Zr3Pd5AuAl3 (Imm2)

This crystal was derived from ZrAu2Al (Fm-3m) by replacing 83.3% of the Au by Pd in an ordered pattern.

We optimised the atoms and lattice with plane-wave r2SCAN, keeping the symmetry. For comparison we relaxed it with the hybrid HSE03 and the machine-learned potential PET-OMAD-S.

Computing times, on virtual CPUs of a shared AMD EPYC server
Method | k-points | One run
r2SCAN | 9×9×9 | 3.6 min on 2 CPUs
r2SCAN+SOC | 9×9×9 | 2.4 min on 6 CPUs
HSE03 | 9×9×9 | 2 min on 16 CPUs
PET-OMAD-S | n/a | under 1 s on 1 CPU
One run is the wall time to compute the 12-atom cell from scratch, at fixed geometry with those k-points, plus any analysis of its bands, orbitals and charges, which differs between methods.

A machine-learned potential finds that this structure, once disturbed, distorts and gains at least 8 meV per atom. HSE03 tends to make a metal's bands too wide and its moments too large, so a GGA is often nearer to measurement. HSE03 is the screened hybrid HSE with about the range that was first printed for it, which is shorter than HSE06's. The density of states is a broadened average over interpolated bands, and can be 20% or more from the value at the Fermi level itself. The k-mesh alone changes the proportions of a cell here by 3.0%, so axial ratios and single lattice constants are uncertain by about that much.

data_Zr3Pd5AuAl3
_symmetry_space_group_name_H-M 'Imm2'
_symmetry_Int_Tables_number 44
_cell_length_a 4.619
_cell_length_b 13.456
_cell_length_c 6.499
_cell_angle_alpha 90
_cell_angle_beta 90
_cell_angle_gamma 90
loop_
_atom_site_label
_atom_site_fract_x
_atom_site_fract_y
_atom_site_fract_z
Al1 0 0 0.496
Al2 0 0.332 0.5028
Zr1 0 0 0.0042
Zr2 0 0.3309 0.9982
Pd1 0.5 0 0.2384
Pd2 0 0.1683 0.7372
Au1 0 0.5 0.2573
Pd3 0 0.1657 0.2638

Property | r2SCAN | HSE03 | PET-OMAD-S
Formation energy (eV/atom) | −0.798 | n/a | −0.785
Volume per atom (Å³) | 16.83 | 16.83 | 16.50
Density of states within 0.4 eV of E_F (states/eV per atom) | 0.52 | 0.47 | n/a

It has no band gap in r2SCAN, and the states at the Fermi level are mainly Zr d and Pd d. It has none in HSE03 either. The force field EAM has no result, as it relaxes the crystal to another structure.

At 0 K, r2SCAN finds it unstable, with imaginary vibration at the zone centre (down to 40i cm⁻¹).